Computed properties of LaCd2HgSi (I4mm)

LaCd2HgSi was derived from LaZn3Si (I4mm) by replacing 33.3% of the Zn by Hg in an ordered pattern, then replacing Zn by Cd.

How was it computed?
Structure relaxed by r2SCAN in our DFT code. Relaxed separately: PBEsol (our DFT code) and the machine-learned potential PET-OMat-S.

Computing times, on virtual CPUs of a shared Intel Xeon server
Method | k-points | One run
r2SCAN (our DFT code) | 9×9×9 | 1.9 min on 1 CPU
PBEsol (our DFT code) | 9×9×9 | 2 min on 1 CPU
r2SCAN+SOC (our DFT code) | 9×9×9 | 3.3 min on 2 CPUs
HISS (our DFT code) | 7×7×7 | 2.6 min on 4 CPUs
HSE06 (our DFT code) | 7×7×7 | 2.2 min on 4 CPUs
PET-OMat-S | n/a | under 1 s on 1 CPU
One run is the wall time to compute the 5-atom cell from scratch, at fixed geometry with those k-points, plus any analysis of its bands, orbitals and charges, which differs between methods.

The density of states is a broadened average over interpolated bands, and can be 20% or more from the value at the Fermi level itself.

What does the calculation predict?
Property | Method and value
Formation energy (eV/atom) | r2SCAN gives −0.397, PBEsol gives −0.395, PET-OMat-S gives −0.333
Volume per atom (Å³) | r2SCAN gives 23.38, PBEsol gives 22.56, PET-OMat-S gives 23.85
Bulk modulus (GPa) | PBEsol gives 77, PET-OMat-S gives 66
Density of states at E_F (states/eV per atom) | r2SCAN gives 0.26, PBEsol gives 0.27
Shear modulus (GPa) | PBEsol gives 41, PET-OMat-S gives 33
Debye temperature from elasticity (K) | PBEsol gives 255, PET-OMat-S gives 231
Highest phonon at Γ (cm⁻¹) | r2SCAN gives 299, PBEsol gives 313, PET-OMat-S gives 289

It has no band gap in r2SCAN. It has none in HISS or HSE06 either. Local-orbital PBEsol in the program CP2K has no result, as it failed a test of convergence.

What is known of its stability?
At 0 K, r2SCAN finds no imaginary vibration at the zone centre.

Where are the atoms?
The crystal is tetragonal, I4mm (No. 107), with a = 4.438 Å, c = 11.871 Å. Its sites are Si 2a (0, 0, 0.4001); Hg 2a (0, 0, 0.6125); Cd 4b (0, 1/2, 0.2599); La 2a (0, 0, 0.9925).